Monoclinic Ag3PdNi from first principles

Ag3PdNi was modelled from Pd4Ni (R-3m) by replacing 75% of the Pd by Ag in an ordered pattern.

Method
PBEsol: plane-wave DFT, gave the structure
HSE06: hybrid DFT, relaxed for itself
SevenNet-0: machine-learned potential, relaxed for itself

Computing times, on virtual CPUs of a shared AMD EPYC server
Method | k-points | One run
PBEsol | 11×7×3 | 2.6 min on 1 CPU
HSE06 | 10×7×3 | 2.7 min on 16 CPUs
SevenNet-0 | n/a | under 1 s on 1 CPU
PBEsol+DMFT (w2dynamics) | 12×8×4 | not given
One run is the wall time to compute the 10-atom cell from scratch, at fixed geometry with those k-points, plus any analysis of its bands, orbitals and charges, which differs between methods. DMFT's k-points and times are for primitive cells, which can have fewer atoms, and one run covers its bands and all the iterations of its loop.

HSE06 tends to make a metal's bands too wide and its moments too large, so a GGA is often nearer to measurement. The density of states is a broadened average over interpolated bands, and can be 20% or more from the value at the Fermi level itself. The spins were started parallel, and another order may lie lower.

Structure
The crystal is monoclinic (P2/m). Its primitive cell in POSCAR format:
Ag3PdNi
1.0
-1.3885 -2.405 0
-4.1588 2.4011 -0.0077
1.3711 -0.7916 -11.2052
Ni Ag Pd
2 6 2
Direct
0 0 0
0.5 0.5 0
0 0.7968 0.3982
0 0.2032 0.6018
0.5 0.1053 0.8126
0 0.6063 0.8118
0.5 0.8947 0.1874
0 0.3937 0.1882
0.5 0.298 0.3954
0.5 0.702 0.6046

Stability
At 0 K, PBEsol finds no imaginary vibration at the zone centre, though SevenNet-0 finds it unstable, with imaginary vibration at the zone centre (down to 33i cm⁻¹). In PBEsol it is unstable against its elements.

Properties
Formation energy (eV/atom): PBEsol gives 0.096, SevenNet-0 gives 0.083
Spin moment per atom (μB): PBEsol gives 0.02, HSE06 gives 0.20
Volume per atom (Å³): PBEsol gives 14.95, SevenNet-0 gives 15.93
Bulk modulus (GPa): SevenNet-0 gives 126
Density of states within 0.4 eV of E_F (states/eV per atom): PBEsol gives 0.76, HSE06 gives 0.25

It has no band gap in PBEsol. It has none in HSE06 either. Dynamical mean-field theory (PBEsol+DMFT in w2dynamics; U = 8.5 eV and J = 0.93 eV on Ni d; U = 5.1 eV and J = 0.7 eV on Pd d) describes the paramagnet at 600 K. Such results depend on U and J. The paramagnet is a Fermi liquid. It has a mass enhancement of 2.6 and no large unscreened d moment.